Relaxed structures: Ir4Zn5

Films of Ir4Zn5 with (110) faces were cut to different thicknesses. Each has the bulk's composition, and bare surfaces. Indices refer to the conventional cell of the ordered crystal (I4/mmm). On the cubic axes of the simpler crystal in which Zn and Ir aren't told apart, (110) is of the type {100}. The in-plane lattice was held at the bulk's, and all atoms relaxed.

Ir4Zn5 (I4/mmm), relaxed in PBEsol:
{"group": "I4/mmm", "cell": {"a": 7.949, "c": 3.873}, "sites": [["Ir", "8i", 0, 0.3309, 0], ["Zn", "2a", 0, 0, 0], ["Zn", "8h", 0.1689, 0.1689, 0.5]]}

The (110) surface of Ir4Zn5 (I4/mmm), 5.6 Å film, relaxed in r2SCAN:
9
Lattice="3.8924 0 0 -1.9462 5.64 0 0 0 16.7966" pbc="T T F"
Zn 0 0 6.202
Ir 1.946 1.779 6.61
Ir 0 3.861 6.61
Zn 1.946 0 8.398
Zn 0 1.934 8.398
Zn 1.946 3.706 8.398
Ir 1.946 1.779 10.186
Ir 0 3.861 10.186
Zn 0 0 10.594

The (110) surface of Ir4Zn5 (I4/mmm), 5.6 Å film, relaxed in PBEsol:
9
Lattice="3.8729 0 0 -1.9365 5.6205 0 0 0 16.7966" pbc="T T F"
Zn 0 0 6.219
Ir 1.936 1.794 6.619
Ir 0 3.827 6.619
Zn 1.936 0 8.398
Zn 0 1.909 8.398
Zn 1.936 3.711 8.398
Ir 1.936 1.794 10.178
Ir 0 3.827 10.178
Zn 0 0 10.578

The (110) surface of Ir4Zn5 (I4/mmm), 11.2 Å film, relaxed in r2SCAN:
18
Lattice="3.8924 0 0 -1.9462 5.64 0 0 0 22.4172" pbc="T T F"
Zn 0 0 6.205
Ir 1.946 1.712 6.629
Ir 0 3.928 6.629
Zn 0 1.929 8.325
Zn 1.946 3.711 8.325
Zn 1.946 0 8.434
Zn 0 0 10.292
Ir 1.946 1.872 10.267
Ir 0 3.768 10.267
Zn 1.946 0 12.125
Ir 0 1.872 12.15
Ir 1.946 3.768 12.15
Zn 0 0 13.983
Zn 1.946 1.929 14.092
Zn 0 3.711 14.092
Ir 0 1.712 15.788
Ir 1.946 3.928 15.788
Zn 1.946 0 16.212

The (110) surface of Ir4Zn5 (I4/mmm), 11.2 Å film, relaxed in PBEsol:
18
Lattice="3.8729 0 0 -1.9365 5.6205 0 0 0 22.4172" pbc="T T F"
Zn 0 0 6.236
Ir 1.936 1.749 6.644
Ir 0 3.871 6.644
Zn 1.936 0 8.425
Zn 0 1.907 8.354
Zn 1.936 3.714 8.354
Zn 0 0 10.289
Ir 1.936 1.863 10.27
Ir 0 3.758 10.27
Zn 1.936 0 12.129
Ir 0 1.863 12.147
Ir 1.936 3.758 12.147
Zn 0 0 13.992
Zn 1.936 1.907 14.063
Zn 0 3.714 14.063
Ir 0 1.749 15.773
Ir 1.936 3.871 15.773
Zn 1.936 0 16.181

The (110) surface of Ir4Zn5 (I4/mmm), 16.9 Å film, relaxed in r2SCAN:
27
Lattice="3.8924 0 0 -1.9462 5.64 0 0 0 28.0377" pbc="T T F"
Zn 0 0 6.196
Ir 1.946 1.724 6.611
Ir 0 3.916 6.611
Zn 0 1.93 8.32
Zn 1.946 3.71 8.32
Zn 1.946 0 8.412
Zn 0 0 10.28
Ir 1.946 1.859 10.252
Ir 0 3.781 10.252
Zn 1.946 0 12.11
Ir 0 1.875 12.149
Ir 1.946 3.765 12.149
Zn 0 0 14.019
Zn 1.946 1.905 14.019
Zn 0 3.735 14.019
Zn 1.946 0 15.928
Ir 0 1.875 15.889
Ir 1.946 3.765 15.889
Zn 0 0 17.757
Ir 1.946 1.859 17.785
Ir 0 3.781 17.785
Zn 1.946 0 19.625
Zn 0 1.93 19.718
Zn 1.946 3.71 19.718
Ir 1.946 1.724 21.426
Ir 0 3.916 21.426
Zn 0 0 21.842

The (110) surface of Ir4Zn5 (I4/mmm), 16.9 Å film, relaxed in PBEsol:
27
Lattice="3.8729 0 0 -1.9365 5.6205 0 0 0 28.0377" pbc="T T F"
Zn 0 0 6.233
Ir 1.936 1.754 6.636
Ir 0 3.866 6.636
Zn 1.936 0 8.414
Zn 0 1.91 8.355
Zn 1.936 3.711 8.355
Zn 0 0 10.288
Ir 1.936 1.851 10.266
Ir 0 3.77 10.266
Zn 1.936 0 12.123
Ir 0 1.869 12.154
Ir 1.936 3.751 12.154
Zn 0 0 14.019
Zn 1.936 1.895 14.019
Zn 0 3.726 14.019
Zn 1.936 0 15.915
Ir 0 1.869 15.884
Ir 1.936 3.751 15.884
Zn 0 0 17.75
Ir 1.936 1.851 17.771
Ir 0 3.77 17.771
Zn 1.936 0 19.623
Zn 0 1.91 19.683
Zn 1.936 3.711 19.683
Ir 1.936 1.754 21.402
Ir 0 3.866 21.402
Zn 0 0 21.805

The (110) surface of Ir4Zn5 (I4/mmm), 22.5 Å film, relaxed in r2SCAN:
36
Lattice="3.8924 0 0 -1.9462 5.64 0 0 0 33.6582" pbc="T T F"
Zn 0 0 6.187
Ir 1.946 1.724 6.603
Ir 0 3.916 6.603
Zn 0 1.93 8.31
Zn 1.946 3.71 8.31
Zn 1.946 0 8.404
Ir 1.946 1.859 10.243
Ir 0 3.781 10.243
Zn 0 0 10.273
Zn 1.946 0 12.099
Ir 0 1.877 12.141
Ir 1.946 3.763 12.141
Zn 0 0 14.004
Zn 1.946 1.906 14.011
Zn 0 3.734 14.011
Zn 1.946 0 15.92
Ir 0 1.865 15.873
Ir 1.946 3.775 15.873
Zn 0 0 17.738
Ir 1.946 1.865 17.786
Ir 0 3.775 17.786
Zn 0 1.906 19.647
Zn 1.946 3.734 19.647
Zn 1.946 0 19.654
Ir 1.946 1.877 21.517
Ir 0 3.763 21.517
Zn 0 0 21.559
Zn 1.946 0 23.385
Ir 0 1.859 23.415
Ir 1.946 3.781 23.415
Zn 0 0 25.255
Zn 1.946 1.93 25.348
Zn 0 3.71 25.348
Ir 0 1.724 27.056
Ir 1.946 3.916 27.056
Zn 1.946 0 27.471

The (110) surface of Ir4Zn5 (I4/mmm), 22.5 Å film, relaxed in PBEsol:
36
Lattice="3.8729 0 0 -1.9365 5.6205 0 0 0 33.6582" pbc="T T F"
Zn 0 0 6.234
Ir 1.936 1.755 6.637
Ir 0 3.866 6.637
Zn 1.936 0 8.415
Zn 0 1.909 8.355
Zn 1.936 3.711 8.355
Zn 0 0 10.29
Ir 1.936 1.85 10.266
Ir 0 3.771 10.266
Zn 1.936 0 12.121
Ir 0 1.872 12.156
Ir 1.936 3.749 12.156
Zn 0 0 14.013
Zn 1.936 1.895 14.021
Zn 0 3.725 14.021
Zn 1.936 0 15.918
Ir 0 1.859 15.878
Ir 1.936 3.761 15.878
Zn 0 0 17.74
Ir 1.936 1.859 17.781
Ir 0 3.761 17.781
Zn 1.936 0 19.645
Zn 0 1.895 19.637
Zn 1.936 3.725 19.637
Zn 0 0 21.537
Ir 1.936 1.872 21.502
Ir 0 3.749 21.502
Zn 1.936 0 23.368
Ir 0 1.85 23.392
Ir 1.936 3.771 23.392
Zn 0 0 25.243
Zn 1.936 1.909 25.303
Zn 0 3.711 25.303
Ir 0 1.755 27.022
Ir 1.936 3.866 27.022
Zn 1.936 0 27.424
